Relaxed structures: YLaCo2Si2

Hydrostatic pressure was applied to YLaCo2Si2. The atoms and the lattice relaxed at each pressure.

YLaCo2Si2 (P4mm), relaxed in PBEsol (VASP):
{"group": "P4mm", "cell": {"a": 3.936, "c": 6.993}, "sites": [["Co", "2c", 0, 0.5, 0.0046], ["La", "1b", 0.5, 0.5, 0.6735], ["Si", "1a", 0, 0, 0.8358], ["Si", "1b", 0.5, 0.5, 0.179], ["Y", "1a", 0, 0, 0.3024]]}

YLaCo2Si2 (P4mm), at 2 GPa, relaxed in PBEsol (VASP):
{"group": "P4mm", "cell": {"a": 3.916, "c": 6.891}, "sites": [["Co", "2c", 0, 0.5, 0.0044], ["La", "1b", 0.5, 0.5, 0.67], ["Si", "1a", 0, 0, 0.8328], ["Si", "1b", 0.5, 0.5, 0.1815], ["Y", "1a", 0, 0, 0.3068]]}

YLaCo2Si2 (P4mm), at 4 GPa, relaxed in PBEsol (VASP):
{"group": "P4mm", "cell": {"a": 3.897, "c": 6.815}, "sites": [["Co", "2c", 0, 0.5, 0.0042], ["La", "1b", 0.5, 0.5, 0.6676], ["Si", "1a", 0, 0, 0.8306], ["Si", "1b", 0.5, 0.5, 0.1832], ["Y", "1a", 0, 0, 0.3103]]}

YLaCo2Si2 (P4mm), at 6 GPa, relaxed in PBEsol (VASP):
{"group": "P4mm", "cell": {"a": 3.879, "c": 6.75}, "sites": [["Co", "2c", 0, 0.5, 0.0041], ["La", "1b", 0.5, 0.5, 0.6654], ["Si", "1a", 0, 0, 0.8287], ["Si", "1b", 0.5, 0.5, 0.1846], ["Y", "1a", 0, 0, 0.3132]]}
